Relaxed structures: Hg2ZnSe3

In Hg2ZnSe3, one Se atom in 12 (next to 4 Hg) was replaced by P, Cl or I. All runs used one cell of 24 atoms, in which the atoms and the lattice relaxed.

Hg2ZnSe3 (P3m1), relaxed in SG4 (VASP):
{"group": "P3m1", "cell": {"a": 4.216, "c": 10.408}, "sites": [["Hg", "1a", 0, 0, 0.6616], ["Hg", "1b", "1/3", "2/3", 0.0124], ["Se", "1a", 0, 0, 0.914], ["Se", "1b", "1/3", "2/3", 0.2661], ["Se", "1c", "2/3", "1/3", 0.5651], ["Zn", "1c", "2/3", "1/3", 0.3308]]}

Hg2ZnSe3 (P3m1), relaxed in r2SCAN+D3(BJ)-ATM (our DFT code):
{"group": "P3m1", "cell": {"a": 4.215, "c": 10.462}, "sites": [["Hg", "1a", 0, 0, 0.9869], ["Hg", "1b", "1/3", "2/3", 0.3378], ["Se", "1a", 0, 0, 0.7342], ["Se", "1b", "1/3", "2/3", 0.0867], ["Se", "1c", "2/3", "1/3", 0.4358], ["Zn", "1c", "2/3", "1/3", 0.6687]]}

Hg2ZnSe3 (P3m1), relaxed in HSE06 (our DFT code):
{"group": "P3m1", "cell": {"a": 4.252, "c": 10.446}, "sites": [["Hg", "1a", 0, 0, 0.0103], ["Hg", "1c", "2/3", "1/3", 0.6615], ["Se", "1a", 0, 0, 0.2645], ["Se", "1b", "1/3", "2/3", 0.5672], ["Se", "1c", "2/3", "1/3", 0.9147], ["Zn", "1b", "1/3", "2/3", 0.3318]]}

P substituting for Se (next to 4 Hg) in Hg2ZnSe3 (P3m1), 1 in 12, relaxed in r2SCAN (our DFT code):
{"group": "P3m1", "cell": {"a": 8.398, "c": 10.489}, "sites": [["Hg", "1a", 0, 0, 0.3166], ["Hg", "1c", "2/3", "1/3", 0.9956], ["Hg", "3d", 0.1538, 0.3077, 0.9901], ["Hg", "3d", 0.5019, 0.0038, 0.3366], ["P", "1a", 0, 0, 0.0859], ["Se", "1b", "1/3", "2/3", 0.4351], ["Se", "1c", "2/3", "1/3", 0.7385], ["Se", "3d", 0.0069, 0.5034, 0.0853], ["Se", "3d", 0.1672, 0.3344, 0.7361], ["Se", "3d", 0.3279, 0.1639, 0.436], ["Zn", "1b", "1/3", "2/3", 0.6683], ["Zn", "3d", 0.3339, 0.1669, 0.6693]]}

P substituting for Se (next to 4 Hg) in Hg2ZnSe3 (P3m1), 1 in 12, relaxed in PBEsol (our DFT code):
{"group": "P3m1", "cell": {"a": 8.342, "c": 10.409}, "sites": [["Hg", "1a", 0, 0, 0.3174], ["Hg", "1c", "2/3", "1/3", 0.9948], ["Hg", "3d", 0.1548, 0.3095, 0.9903], ["Hg", "3d", 0.5018, 0.0036, 0.3368], ["P", "1a", 0, 0, 0.0858], ["Se", "1b", "1/3", "2/3", 0.4346], ["Se", "1c", "2/3", "1/3", 0.7383], ["Se", "3d", 0.0065, 0.5033, 0.0853], ["Se", "3d", 0.1671, 0.3343, 0.7363], ["Se", "3d", 0.3278, 0.1639, 0.4353], ["Zn", "1b", "1/3", "2/3", 0.6686], ["Zn", "3d", 0.3337, 0.1669, 0.6696]]}

P substituting for Se (next to 4 Hg) in Hg2ZnSe3 (P3m1), 1 in 12, relaxed in SG4 (VASP):
{"group": "P3m1", "cell": {"a": 8.35, "c": 10.424}, "sites": [["Hg", "1a", 0, 0, 0.3175], ["Hg", "1c", "2/3", "1/3", 0.995], ["Hg", "3d", 0.1546, 0.3091, 0.9899], ["Hg", "3d", 0.5018, 0.0036, 0.3368], ["P", "1a", 0, 0, 0.0859], ["Se", "1b", "1/3", "2/3", 0.4349], ["Se", "1c", "2/3", "1/3", 0.7383], ["Se", "3d", 0.0069, 0.5034, 0.0852], ["Se", "3d", 0.1671, 0.3343, 0.736], ["Se", "3d", 0.3277, 0.1638, 0.4356], ["Zn", "1b", "1/3", "2/3", 0.6688], ["Zn", "3d", 0.3339, 0.1669, 0.6698]]}

P substituting for Se (next to 4 Hg) in Hg2ZnSe3 (P3m1), 1 in 12, relaxed in r2SCAN+D3(BJ)-ATM (our DFT code):
{"group": "P3m1", "cell": {"a": 8.359, "c": 10.454}, "sites": [["Hg", "1a", 0, 0, 0.3169], ["Hg", "1c", "2/3", "1/3", 0.9956], ["Hg", "3d", 0.1538, 0.3075, 0.9894], ["Hg", "3d", 0.502, 0.0039, 0.3363], ["P", "1a", 0, 0, 0.0863], ["Se", "1b", "1/3", "2/3", 0.4353], ["Se", "1c", "2/3", "1/3", 0.7387], ["Se", "3d", 0.0073, 0.5036, 0.0852], ["Se", "3d", 0.1672, 0.3345, 0.736], ["Se", "3d", 0.3278, 0.1639, 0.4364], ["Zn", "1b", "1/3", "2/3", 0.6684], ["Zn", "3d", 0.334, 0.167, 0.6697]]}

P substituting for Se (next to 4 Hg) in Hg2ZnSe3 (P3m1), 1 in 12, relaxed in HSE06 (our DFT code):
{"group": "P3m1", "cell": {"a": 8.427, "c": 10.479}, "sites": [["Hg", "1a", 0, 0, 0.3168], ["Hg", "1c", "2/3", "1/3", 0.9944], ["Hg", "3d", 0.1554, 0.3108, 0.9924], ["Hg", "3d", 0.5018, 0.0035, 0.3379], ["P", "1a", 0, 0, 0.0846], ["Se", "1b", "1/3", "2/3", 0.4328], ["Se", "1c", "2/3", "1/3", 0.7383], ["Se", "3d", 0.0051, 0.5026, 0.085], ["Se", "3d", 0.1671, 0.3342, 0.7375], ["Se", "3d", 0.3279, 0.164, 0.4332], ["Zn", "1b", "1/3", "2/3", 0.6684], ["Zn", "3d", 0.3329, 0.1665, 0.6689]]}

Cl substituting for Se (next to 4 Hg) in Hg2ZnSe3 (P3m1), 1 in 12, relaxed in r2SCAN (our DFT code):
{"group": "P3m1", "cell": {"a": 8.49, "c": 10.634}, "sites": [["Cl", "1a", 0, 0, 0.0918], ["Hg", "1a", 0, 0, 0.3826], ["Hg", "1c", "2/3", "1/3", 0.978], ["Hg", "3d", 0.0099, 0.505, 0.3341], ["Hg", "3d", 0.1766, 0.3532, 0.9821], ["Se", "1b", "1/3", "2/3", 0.4408], ["Se", "1c", "2/3", "1/3", 0.7303], ["Se", "3d", 0.1653, 0.3305, 0.733], ["Se", "3d", 0.3439, 0.1719, 0.4344], ["Se", "3d", 0.5027, 0.0053, 0.0861], ["Zn", "1b", "1/3", "2/3", 0.6712], ["Zn", "3d", 0.3349, 0.1674, 0.6654]]}

Cl substituting for Se (next to 4 Hg) in Hg2ZnSe3 (P3m1), 1 in 12, relaxed in PBEsol (our DFT code):
{"group": "P3m1", "cell": {"a": 8.442, "c": 10.504}, "sites": [["Cl", "1a", 0, 0, 0.0922], ["Hg", "1a", 0, 0, 0.3742], ["Hg", "1c", "2/3", "1/3", 0.9776], ["Hg", "3d", 0.0084, 0.5042, 0.3356], ["Hg", "3d", 0.1762, 0.3523, 0.9839], ["Se", "1b", "1/3", "2/3", 0.4396], ["Se", "1c", "2/3", "1/3", 0.7288], ["Se", "3d", 0.1653, 0.3307, 0.7333], ["Se", "3d", 0.3424, 0.1712, 0.4333], ["Se", "3d", 0.5031, 0.0061, 0.086], ["Zn", "1b", "1/3", "2/3", 0.6722], ["Zn", "3d", 0.3337, 0.1668, 0.6664]]}

Cl substituting for Se (next to 4 Hg) in Hg2ZnSe3 (P3m1), 1 in 12, relaxed in SG4 (VASP) (doubtful: this method may have relaxed the cell to another structure than the given one):
{"group": "P3m1", "cell": {"a": 8.443, "c": 10.606}, "sites": [["Cl", "1a", 0, 0, 0.0737], ["Hg", "1a", 0, 0, 0.403], ["Hg", "1c", "2/3", "1/3", 0.9821], ["Hg", "3d", 0.0118, 0.5059, 0.3328], ["Hg", "3d", 0.1767, 0.3534, 0.9794], ["Se", "1b", "1/3", "2/3", 0.4412], ["Se", "1c", "2/3", "1/3", 0.7339], ["Se", "3d", 0.1655, 0.331, 0.7313], ["Se", "3d", 0.3482, 0.1741, 0.4355], ["Se", "3d", 0.5016, 0.0033, 0.0855], ["Zn", "1b", "1/3", "2/3", 0.672], ["Zn", "3d", 0.337, 0.1685, 0.6669]]}

Cl substituting for Se (next to 4 Hg) in Hg2ZnSe3 (P3m1), 1 in 12, relaxed in r2SCAN+D3(BJ)-ATM (our DFT code):
{"group": "P3m1", "cell": {"a": 8.447, "c": 10.592}, "sites": [["Cl", "1a", 0, 0, 0.0955], ["Hg", "1a", 0, 0, 0.3779], ["Hg", "1c", "2/3", "1/3", 0.9761], ["Hg", "3d", 0.01, 0.505, 0.3341], ["Hg", "3d", 0.1761, 0.3522, 0.9826], ["Se", "1b", "1/3", "2/3", 0.4417], ["Se", "1c", "2/3", "1/3", 0.7289], ["Se", "3d", 0.1651, 0.3302, 0.7332], ["Se", "3d", 0.3435, 0.1717, 0.4343], ["Se", "3d", 0.5031, 0.0061, 0.0863], ["Zn", "1b", "1/3", "2/3", 0.6722], ["Zn", "3d", 0.3341, 0.1671, 0.6653]]}

I substituting for Se (next to 4 Hg) in Hg2ZnSe3 (P3m1), 1 in 12, relaxed in r2SCAN (our DFT code):
{"group": "P3m1", "cell": {"a": 8.523, "c": 10.744}, "sites": [["Hg", "1a", 0, 0, 0.3982], ["Hg", "1c", "2/3", "1/3", 0.9822], ["Hg", "3d", 0.0083, 0.5042, 0.3335], ["Hg", "3d", 0.1845, 0.369, 0.9735], ["I", "1a", 0, 0, 0.1006], ["Se", "1b", "1/3", "2/3", 0.437], ["Se", "1c", "2/3", "1/3", 0.7356], ["Se", "3d", 0.1665, 0.333, 0.7292], ["Se", "3d", 0.3465, 0.1732, 0.4383], ["Se", "3d", 0.5019, 0.0039, 0.0865], ["Zn", "1b", "1/3", "2/3", 0.6643], ["Zn", "3d", 0.3387, 0.1694, 0.6666]]}

I substituting for Se (next to 4 Hg) in Hg2ZnSe3 (P3m1), 1 in 12, relaxed in PBEsol (our DFT code):
{"group": "P3m1", "cell": {"a": 8.474, "c": 10.613}, "sites": [["Hg", "1a", 0, 0, 0.3906], ["Hg", "1c", "2/3", "1/3", 0.9815], ["Hg", "3d", 0.0074, 0.5037, 0.335], ["Hg", "3d", 0.1839, 0.3678, 0.9753], ["I", "1a", 0, 0, 0.0988], ["Se", "1b", "1/3", "2/3", 0.4362], ["Se", "1c", "2/3", "1/3", 0.7341], ["Se", "3d", 0.1665, 0.333, 0.7295], ["Se", "3d", 0.3455, 0.1727, 0.437], ["Se", "3d", 0.5024, 0.0049, 0.0866], ["Zn", "1b", "1/3", "2/3", 0.6658], ["Zn", "3d", 0.3374, 0.1687, 0.6675]]}

I substituting for Se (next to 4 Hg) in Hg2ZnSe3 (P3m1), 1 in 12, relaxed in SG4 (VASP):
{"group": "P3m1", "cell": {"a": 8.481, "c": 10.63}, "sites": [["Hg", "1a", 0, 0, 0.3933], ["Hg", "1c", "2/3", "1/3", 0.9805], ["Hg", "3d", 0.008, 0.504, 0.3347], ["Hg", "3d", 0.1839, 0.3678, 0.9751], ["I", "1a", 0, 0, 0.0995], ["Se", "1b", "1/3", "2/3", 0.4369], ["Se", "1c", "2/3", "1/3", 0.7336], ["Se", "3d", 0.1664, 0.3328, 0.7292], ["Se", "3d", 0.3463, 0.1731, 0.4371], ["Se", "3d", 0.5026, 0.0051, 0.0864], ["Zn", "1b", "1/3", "2/3", 0.6664], ["Zn", "3d", 0.3371, 0.1686, 0.6674]]}

I substituting for Se (next to 4 Hg) in Hg2ZnSe3 (P3m1), 1 in 12, relaxed in r2SCAN+D3(BJ)-ATM (our DFT code):
{"group": "P3m1", "cell": {"a": 8.476, "c": 10.712}, "sites": [["Hg", "1a", 0, 0, 0.398], ["Hg", "1c", "2/3", "1/3", 0.9814], ["Hg", "3d", 0.0089, 0.5044, 0.3329], ["Hg", "3d", 0.184, 0.368, 0.9733], ["I", "1a", 0, 0, 0.1021], ["Se", "1b", "1/3", "2/3", 0.4379], ["Se", "1c", "2/3", "1/3", 0.7353], ["Se", "3d", 0.1663, 0.3326, 0.7291], ["Se", "3d", 0.3472, 0.1736, 0.4383], ["Se", "3d", 0.502, 0.0041, 0.0866], ["Zn", "1b", "1/3", "2/3", 0.6651], ["Zn", "3d", 0.3386, 0.1693, 0.6666]]}
